Relaxed structures: ZrC

In ZrC, a fraction x of the C atoms was replaced by N. Every composition used one cell of 8 atoms with 4 of these sites, and the atoms and the lattice relaxed.

Zr4C3N (Pm-3m), relaxed in PBEsol (VASP):
{"group": "Pm-3m", "cell": {"a": 4.643}, "sites": [["C", "3d", 0, 0, 0.5], ["N", "1b", 0.5, 0.5, 0.5], ["Zr", "1a", 0, 0, 0], ["Zr", "3c", 0, 0.5, 0.5]]}

Zr4C3N (Pm-3m), relaxed in LDA (Quantum ESPRESSO):
{"group": "Pm-3m", "cell": {"a": 4.613}, "sites": [["C", "3d", 0, 0, 0.5], ["N", "1b", 0.5, 0.5, 0.5], ["Zr", "1a", 0, 0, 0], ["Zr", "3c", 0, 0.5, 0.5]]}

Zr2CN (P4/mmm), relaxed in PBEsol (VASP):
{"group": "P4/mmm", "cell": {"a": 3.264, "c": 4.609}, "sites": [["C", "1c", 0.5, 0.5, 0], ["N", "1b", 0, 0, 0.5], ["Zr", "1a", 0, 0, 0], ["Zr", "1d", 0.5, 0.5, 0.5]]}

Zr2CN (P4/mmm), relaxed in LDA (Quantum ESPRESSO):
{"group": "P4/mmm", "cell": {"a": 3.243, "c": 4.579}, "sites": [["C", "1c", 0.5, 0.5, 0], ["N", "1b", 0, 0, 0.5], ["Zr", "1a", 0, 0, 0], ["Zr", "1d", 0.5, 0.5, 0.5]]}

Zr4CN3 (Pm-3m), relaxed in PBEsol (VASP):
{"group": "Pm-3m", "cell": {"a": 4.584}, "sites": [["C", "1a", 0, 0, 0], ["N", "3c", 0, 0.5, 0.5], ["Zr", "1b", 0.5, 0.5, 0.5], ["Zr", "3d", 0, 0, 0.5]]}

Zr4CN3 (Pm-3m), relaxed in LDA (Quantum ESPRESSO):
{"group": "Pm-3m", "cell": {"a": 4.554}, "sites": [["C", "1a", 0, 0, 0], ["N", "3c", 0, 0.5, 0.5], ["Zr", "1b", 0.5, 0.5, 0.5], ["Zr", "3d", 0, 0, 0.5]]}
